Nb2Ru3Cu3Al4 (Pm)

This crystal was built from Ti2Ru3Cu3Al4 (Pm; itself made from RuAl by substitution) by replacing Ti by Nb.

The geometry is from PBE (VASP, 500 eV cutoff) under symmetry constraints. Values from the machine-learned potential PET-MAD-S 1.6 follow a separate relaxation.

Computing times, on virtual CPUs of a shared server
Method | k-points | One run
PBE (VASP) | 5×10×3 | 4.2 min on 2 CPUs
PET-MAD-S 1.6 | n/a | under 1 s on 1 CPU
One run is the wall time to compute the 12-atom cell from scratch, at fixed geometry with those k-points, plus any analysis of its bands, orbitals and charges, which differs between methods.

The density of states is a broadened average over interpolated bands, and can be 20% or more from the value at the Fermi level itself. A review of the runs doubts the density of states, as the average over energy may be far from the value at the Fermi level itself, and can even change the other way.

The crystal is monoclinic (Pm). Its primitive cell in extended XYZ format, in Å:
12
Lattice="0 -0.0677 6.2091 3.0796 0 0 0 8.9552 0.0255" pbc="T T T"
Al 0 -0.032 6.208
Al 0 8.881 3.176
Al 0 2.923 3.174
Al 0 6.014 3.091
Nb 0 3.018 0.022
Nb 0 5.983 0.044
Cu 1.54 1.413 1.669
Cu 1.54 1.372 4.594
Cu 1.54 4.467 4.438
Ru 1.54 4.393 1.609
Ru 1.54 7.519 1.593
Ru 1.54 7.408 4.685

At 0 K, PET-MAD-S 1.6 finds no imaginary vibration in a supercell of 24 atoms.

Property | PBE | PET-MAD-S 1.6
Formation energy (eV/atom) | −0.358 | −0.392
Volume per atom (Å³) | 14.27 | 13.96
Bulk modulus (GPa) | n/a | 167
Density of states within 0.4 eV of E_F (states/eV per atom) | 0.51 | n/a

It has no band gap in PBE, and the states at the Fermi level are mainly Nb d and Ru d.